Relaxed structures: Nb2W5

Films of Nb2W5 with (001) faces were cut to different thicknesses. Each has the bulk's composition, and bare surfaces. Indices refer to the conventional cell of the ordered crystal (C2/m). On the cubic axes of the simpler crystal in which Nb and W aren't told apart, (001) is of the type {411}. The in-plane lattice was held at the bulk's, and all atoms relaxed.

The (001) surface of Nb2W5 (C2/m), 5.2 Å film, relaxed in PBEsol (GPAW):
7
Lattice="5.2742 0 0 -1.9192 4.0695 0 0 0 17.4767" pbc="T T F"
W 0.222 2.592 6.721
Nb 2.626 3.726 7.225
W 1.653 0.78 7.992
W 4.072 1.92 8.738
W 1.216 3.061 9.485
Nb 0.243 0.115 10.252
W 2.647 1.248 10.756

The (001) surface of Nb2W5 (C2/m), 10.5 Å film, relaxed in PBEsol (GPAW):
14
Lattice="5.2742 0 0 -1.9192 4.0695 0 0 0 22.7266" pbc="T T F"
W 0.218 2.59 6.733
Nb 2.604 3.715 7.223
W 1.685 0.795 7.983
W 4.078 1.923 8.719
W 1.196 3.051 9.519
Nb 0.241 0.114 10.216
W 2.636 1.243 10.996
W -0.252 2.368 11.731
Nb 2.142 3.498 12.511
W 1.188 0.56 13.207
W 3.579 1.688 14.008
W 0.699 2.817 14.744
Nb 3.134 3.965 15.504
W 2.165 1.021 15.994

The (001) surface of Nb2W5 (C2/m), 15.7 Å film, relaxed in PBEsol (GPAW):
21
Lattice="5.2742 0 0 -1.9192 4.0695 0 0 0 27.9765" pbc="T T F"
W 0.189 2.576 6.738
Nb 2.6 3.713 7.213
W 1.671 0.788 7.985
W 4.063 1.916 8.721
W 1.19 3.048 9.512
Nb 0.234 0.111 10.221
W 2.627 1.239 10.994
W -0.258 2.366 11.75
Nb 2.147 3.5 12.502
W 1.207 0.569 13.222
W 3.586 1.691 13.988
W 0.69 2.813 14.754
Nb 3.105 3.952 15.475
W 2.156 1.017 16.226
W -0.73 2.143 16.983
Nb 1.663 3.272 17.755
W 0.707 0.334 18.464
W 3.109 1.466 19.255
W 0.227 2.594 19.992
Nb 2.652 3.738 20.763
W 1.709 0.806 21.239
